Relaxed structures: Ni3IrGe2Si2

A uniaxial stress strained Ni3IrGe2Si2 along [110]. Positive strain is tensile. Indices refer to the conventional cell of the ordered crystal (I4mm). On the tetragonal axes of the simpler crystal in which Ir and Ni aren't told apart, [110] is of the type <100>. The atoms and the rest of the lattice relaxed, so that the only stress is the imposed one.

Ni3IrGe2Si2 (I4mm), -1% uniaxial strain along [110], relaxed in PBE:
{"group": "Fmm2", "cell": {"a": 6.484, "b": 6.61, "c": 9.814}, "sites": [["Ge", "4a", 0, 0, 0.0769], ["Ge", "4a", 0, 0, 0.5872], ["Ir", "4a", 0, 0, 0.3328], ["Ni", "4a", 0, 0, 0.8317], ["Ni", "8b", 0.25, 0.25, 0.1674], ["Si", "8b", 0.25, 0.25, 0.4183]]}

Ni3IrGe2Si2 (I4mm), -2% uniaxial strain along [110], relaxed in PBE:
{"group": "Fmm2", "cell": {"a": 6.418, "b": 6.664, "c": 9.821}, "sites": [["Ge", "4a", 0, 0, 0.077], ["Ge", "4a", 0, 0, 0.5872], ["Ir", "4a", 0, 0, 0.3328], ["Ni", "4a", 0, 0, 0.8317], ["Ni", "8b", 0.25, 0.25, 0.1674], ["Si", "8b", 0.25, 0.25, 0.4183]]}

Ni3IrGe2Si2 (I4mm), -3% uniaxial strain along [110], relaxed in PBE:
{"group": "Fmm2", "cell": {"a": 6.353, "b": 6.716, "c": 9.829}, "sites": [["Ge", "4a", 0, 0, 0.0771], ["Ge", "4a", 0, 0, 0.5872], ["Ir", "4a", 0, 0, 0.3328], ["Ni", "4a", 0, 0, 0.8317], ["Ni", "8b", 0.25, 0.25, 0.1673], ["Si", "8b", 0.25, 0.25, 0.4183]]}

Ni3IrGe2Si2 (I4mm), -3% uniaxial strain along [110], other dimensions held, relaxed in PBE:
{"group": "Fmm2", "cell": {"a": 6.353, "b": 6.549, "c": 9.81}, "sites": [["Ge", "4a", 0, 0, 0.0764], ["Ge", "4a", 0, 0, 0.5867], ["Ir", "4a", 0, 0, 0.3322], ["Ni", "4a", 0, 0, 0.8311], ["Ni", "8b", 0.25, 0.25, 0.1677], ["Si", "8b", 0.25, 0.25, 0.4191]]}
